Relaxed structures: AgCoCl3

One point defect at a time was put into a sheet of AgCoCl3: Cl vacancy (site 1 of 3); Co vacancy; Ag vacancy. The perfect cell has 20 atoms. Its lattice was held, and the atoms relaxed.

A sheet of AgCoCl3, spin-polarized, relaxed in r2SCAN:
20
Lattice="6.35 3.7601 0 -6.35 3.7601 0 0 0 20.9942" pbc="T T F"
Cl -0.984 3.76 6.512
Cl 5.366 3.76 6.512
Co -0.216 1.88 7.575
Cl 2.015 1.88 7.59
Co -0.216 5.64 7.575
Cl 2.015 5.64 7.59
Ag -3.101 3.76 8.998
Ag 3.249 3.76 8.998
Cl -1.19 1.88 9.631
Cl -1.19 5.64 9.631
Cl -4.365 3.76 11.363
Cl 1.985 3.76 11.363
Ag 0.074 1.88 11.996
Ag 0.074 5.64 11.996
Co -3.391 3.76 13.419
Cl -1.16 3.76 13.404
Co 2.959 3.76 13.419
Cl 5.19 3.76 13.404
Cl 2.191 1.88 14.482
Cl 2.191 5.64 14.482

A sheet of AgCoCl3, spin-polarized, relaxed in PBEsol:
20
Lattice="6.2583 3.6575 0 -6.2583 3.6575 0 0 0 20.9942" pbc="T T F"
Cl -0.918 3.658 6.519
Cl 5.341 3.658 6.519
Co -0.201 1.829 7.597
Co -0.201 5.486 7.597
Cl 1.997 1.829 7.651
Cl 1.997 5.486 7.651
Ag -3.106 3.658 9.087
Ag 3.152 3.658 9.087
Cl -1.198 1.829 9.603
Cl -1.198 5.486 9.603
Cl -4.327 3.658 11.391
Cl 1.931 3.658 11.391
Ag 0.023 1.829 11.907
Ag 0.023 5.486 11.907
Cl -1.132 3.658 13.343
Cl 5.126 3.658 13.343
Co -3.331 3.658 13.398
Co 2.928 3.658 13.398
Cl 2.211 1.829 14.475
Cl 2.211 5.486 14.475

A neutral Cl vacancy (site 1 of 3) in a sheet of AgCoCl3, 20-atom cell, spin-polarized, not the ground state, relaxed in r2SCAN:
19
Lattice="6.35 3.7601 0 -6.35 3.7601 0 0 0 20.9942" pbc="T T F"
Cl 5.191 3.76 6.629
Cl 2.108 1.903 7.372
Cl 2.108 5.618 7.372
Co 0.215 1.066 8.103
Co 0.215 6.454 8.103
Ag -3.191 3.76 8.913
Ag 3.234 3.76 8.925
Cl -1.227 1.925 9.628
Cl -1.227 5.595 9.628
Cl -4.407 3.76 11.296
Cl 1.937 3.76 11.268
Ag -0.007 1.896 11.985
Ag -0.007 5.624 11.985
Co 2.897 3.76 13.331
Co -3.448 3.76 13.363
Cl -1.22 3.76 13.437
Cl 5.127 3.76 13.387
Cl 2.102 1.886 14.392
Cl 2.102 5.634 14.392

A neutral Cl vacancy (site 1 of 3) in a sheet of AgCoCl3, 20-atom cell, spin-polarized, not the ground state, relaxed in PBEsol:
19
Lattice="6.2583 3.6575 0 -6.2583 3.6575 0 0 0 20.9942" pbc="T T F"
Cl 5.174 3.658 6.696
Cl 2.11 1.876 7.366
Cl 2.11 5.439 7.366
Co 0.258 1.076 8.146
Co 0.258 6.239 8.146
Ag -3.397 3.658 9.027
Ag 3.151 3.658 8.988
Cl -1.242 1.871 9.591
Cl -1.242 5.444 9.591
Cl 1.888 3.658 11.277
Cl -4.361 3.658 11.373
Ag -0.064 1.866 11.884
Ag -0.064 5.449 11.884
Co 2.87 3.658 13.295
Cl 5.07 3.658 13.295
Co -3.344 3.658 13.377
Cl -1.148 3.658 13.422
Cl 2.148 1.841 14.392
Cl 2.148 5.474 14.392

A neutral Co vacancy in a sheet of AgCoCl3, 20-atom cell, spin-polarized, not the ground state, relaxed in r2SCAN:
19
Lattice="6.35 3.7601 0 -6.35 3.7601 0 0 0 20.9942" pbc="T T F"
Cl -1.197 3.665 6.744
Cl 5.153 3.855 6.744
Co -0.297 1.88 7.54
Cl 1.891 1.88 7.454
Cl 2.042 5.64 8.115
Ag 3.396 3.744 8.832
Ag -2.954 3.776 8.832
Cl -0.993 1.88 9.702
Cl -1.619 5.64 9.75
Cl -4.359 3.725 11.338
Cl 1.991 3.795 11.338
Ag 0.046 5.64 11.719
Ag 0.202 1.88 12.086
Co -3.329 3.748 13.349
Cl 5.246 3.719 13.331
Cl -1.104 3.802 13.331
Co 3.021 3.772 13.349
Cl 2.257 1.88 14.418
Cl 2.309 5.64 14.463

A neutral Co vacancy in a sheet of AgCoCl3, 20-atom cell, spin-polarized, not the ground state, relaxed in PBEsol:
19
Lattice="6.2583 3.6575 0 -6.2583 3.6575 0 0 0 20.9942" pbc="T T F"
Cl -1.194 3.585 6.696
Cl 5.064 3.73 6.696
Cl 1.859 1.829 7.392
Co -0.294 1.829 7.479
Cl 1.906 5.486 8.242
Ag 3.304 3.624 8.814
Ag -2.954 3.691 8.814
Cl -0.944 1.829 9.618
Cl -1.588 5.486 9.725
Cl -4.298 3.616 11.458
Cl 1.96 3.699 11.458
Ag 0.015 5.486 11.66
Ag 0.146 1.829 11.944
Cl 5.185 3.633 13.293
Cl -1.073 3.682 13.293
Co -3.259 3.649 13.403
Co 3 3.666 13.403
Cl 2.334 1.829 14.507
Cl 2.364 5.486 14.541

A neutral Ag vacancy in a sheet of AgCoCl3, 20-atom cell, spin-polarized, not the ground state, relaxed in r2SCAN:
19
Lattice="6.35 3.7601 0 -6.35 3.7601 0 0 0 20.9942" pbc="T T F"
Cl -0.926 3.745 6.551
Cl 5.424 3.775 6.551
Co -0.195 5.64 7.613
Cl 2.029 5.64 7.613
Co -0.216 1.88 7.693
Cl 2.013 1.88 7.787
Ag -3.077 3.714 9.103
Ag 3.273 3.806 9.103
Cl -1.206 5.64 9.634
Cl -1.23 1.88 9.685
Cl -4.51 3.715 11.361
Cl 1.84 3.805 11.361
Ag 0.105 5.64 12.146
Cl -1.198 3.708 13.151
Cl 5.152 3.812 13.151
Co 2.967 3.714 13.291
Co -3.383 3.806 13.291
Cl 2.295 5.64 14.4
Cl 2.316 1.88 14.479

A neutral Ag vacancy in a sheet of AgCoCl3, 20-atom cell, spin-polarized, not the ground state, relaxed in PBEsol:
19
Lattice="6.2583 3.6575 0 -6.2583 3.6575 0 0 0 20.9942" pbc="T T F"
Cl -0.825 3.645 6.524
Cl 5.433 3.67 6.524
Co -0.157 5.486 7.608
Co -0.186 1.829 7.676
Cl 2.031 5.486 7.656
Cl 2.008 1.829 7.819
Ag -3.084 3.61 9.21
Ag 3.175 3.705 9.21
Cl -1.208 1.829 9.621
Cl -1.182 5.486 9.576
Cl -4.449 3.648 11.388
Cl 1.809 3.667 11.388
Ag 0.028 5.486 12.035
Cl -1.209 3.585 13.133
Cl 5.049 3.73 13.133
Co 2.906 3.627 13.294
Co -3.352 3.688 13.294
Cl 2.238 5.486 14.4
Cl 2.284 1.829 14.472
